Computed properties of BaPd3Ge (Imma)

The starting structure is a calculated one from the Alexandria database (agm005784765).

How was it computed?
Our DFT code relaxed the cell in r2SCAN, with our DFT code's soft PAW datasets, plane waves to 500 eV, Gaussian smearing of 0.1 eV. A copy was also relaxed with the hybrid HSE06 (our DFT code), PBEsol (our DFT code) and the machine-learned potential PET-OMat-S.

Computing times, on virtual CPUs of a shared AMD EPYC server
Method | k-points | One run
r2SCAN (our DFT code) | 6×6×6 | 2.1 min on 1 CPU
PBEsol (our DFT code) | 6×6×6 | 70 s on 1 CPU
r2SCAN+rVV10 (our DFT code) | 6×6×6 | 63 s on 1 CPU
r2SCAN-L (VASP) | 6×6×6 | not given
HSE06 (our DFT code) | 6×6×6 | 75 s on 8 CPUs
PET-OMat-S | n/a | 1.2 s on 1 CPU
One run is the wall time to compute the 10-atom cell from scratch, at fixed geometry with those k-points, plus any analysis of its bands, orbitals and charges, which differs between methods.

HSE06 tends to make a metal's bands too wide and its moments too large, so a GGA is often nearer to measurement. The density of states is a broadened average over interpolated bands, and can be 20% or more from the value at the Fermi level itself.

Where are the atoms?
The crystal is orthorhombic (Imma). Its primitive cell in POSCAR format:
BaPd3Ge
1.0
-2.8877 4.6963 4.0169
2.8877 -4.6963 4.0169
2.8877 4.6963 -4.0169
Ge Pd Ba
2 6 2
Direct
0 0 0
0.5 0 0.5
0.1387 0.8887 0.25
0.8613 0.1113 0.75
0.7837 0.5 0.7837
0.2163 0.5 0.2163
0.2163 0 0.7163
0.7837 0 0.2837
0.696 0.446 0.25
0.304 0.554 0.75

What does the calculation predict?
Property | r2SCAN | HSE06 | PBEsol | PET-OMat-S
Formation energy (eV/atom) | −0.659 | −0.780 | −0.606 | −0.616
Volume per atom (Å³) | 21.79 | 21.91 | 21.18 | 22.48
Bulk modulus (GPa) | 86 | n/a | 88 | 75
Density of states at E_F (states/eV per atom) | 0.42 | 0.37 | 0.44 | n/a
Shear modulus (GPa) | 27 | n/a | 29 | 26
Debye temperature from elasticity (K) | 221 | n/a | 227 | 217
Highest phonon at Γ (cm⁻¹) | n/a | n/a | 283 | 260

It has no band gap in r2SCAN, and the states at the Fermi level are mainly Ge p and Pd d. It has none in HSE06 either.

What is known of its stability?
At 0 K, PBEsol finds no imaginary vibration at the zone centre.